Relaxed structures: Hf4FeZn3

One point defect at a time was put into Hf4FeZn3: Fe vacancy; Hf vacancy (14-fold site); Fe-on-Hf antisite (8-fold site). The perfect cell has 32 atoms. Its lattice was held, and the atoms relaxed.

Hf4FeZn3 (P4/mmm), spin-polarized, relaxed in PBEsol:
{"group": "P4/mmm", "cell": {"a": 3.202, "c": 13.062}, "sites": [["Fe", "1c", 0.5, 0.5, 0], ["Hf", "2g", 0, 0, 0.1144], ["Hf", "2g", 0, 0, 0.3717], ["Zn", "1d", 0.5, 0.5, 0.5], ["Zn", "2h", 0.5, 0.5, 0.2444]]}

A neutral Fe vacancy in Hf4FeZn3 (P4/mmm), 32-atom cell, spin-polarized, relaxed in PBEsol:
{"group": "I4/mmm", "cell": {"a": 6.404, "c": 26.123}, "sites": [["Fe", "2a", 0, 0, 0], ["Fe", "4c", 0, 0.5, 0], ["Hf", "16m", 0.2479, 0.2479, 0.4437], ["Hf", "16m", 0.2496, 0.2496, 0.1855], ["Zn", "4d", 0, 0.5, 0.25], ["Zn", "4e", 0, 0, 0.1211], ["Zn", "4e", 0, 0, 0.2503], ["Zn", "4e", 0, 0, 0.3783], ["Zn", "8g", 0, 0.5, 0.1215]]}

A neutral Hf vacancy (14-fold site) in Hf4FeZn3 (P4/mmm), 32-atom cell, spin-polarized, relaxed in PBEsol:
{"group": "I4mm", "cell": {"a": 6.404, "c": 26.123}, "sites": [["Fe", "8c", 0.2323, 0.2323, 0.499], ["Hf", "2a", 0, 0, 0.1905], ["Hf", "2a", 0, 0, 0.318], ["Hf", "2a", 0, 0, 0.4417], ["Hf", "2a", 0, 0, 0.5603], ["Hf", "2a", 0, 0, 0.6806], ["Hf", "2a", 0, 0, 0.8143], ["Hf", "2a", 0, 0, 0.9658], ["Hf", "4b", 0, 0.5, 0.0548], ["Hf", "4b", 0, 0.5, 0.1816], ["Hf", "4b", 0, 0.5, 0.3149], ["Hf", "4b", 0, 0.5, 0.4435], ["Zn", "8c", 0.2188, 0.2188, 0.1158], ["Zn", "8c", 0.2322, 0.2322, 0.8818], ["Zn", "8c", 0.2447, 0.2447, 0.749]]}

A neutral Fe-on-Hf antisite (8-fold site) in Hf4FeZn3 (P4/mmm), 32-atom cell, spin-polarized, relaxed in PBEsol:
{"group": "I4mm", "cell": {"a": 6.404, "c": 26.123}, "sites": [["Fe", "2a", 0, 0, 0.1837], ["Fe", "8c", 0.2491, 0.2491, 0.5007], ["Hf", "2a", 0, 0, 0.0581], ["Hf", "2a", 0, 0, 0.3159], ["Hf", "2a", 0, 0, 0.4435], ["Hf", "2a", 0, 0, 0.5609], ["Hf", "2a", 0, 0, 0.6865], ["Hf", "2a", 0, 0, 0.8085], ["Hf", "2a", 0, 0, 0.9438], ["Hf", "4b", 0, 0.5, 0.0578], ["Hf", "4b", 0, 0.5, 0.1858], ["Hf", "4b", 0, 0.5, 0.3131], ["Hf", "4b", 0, 0.5, 0.4434], ["Zn", "8c", 0.2305, 0.2305, 0.2462], ["Zn", "8c", 0.2374, 0.2374, 0.1256], ["Zn", "8c", 0.2444, 0.2444, 0.8772]]}
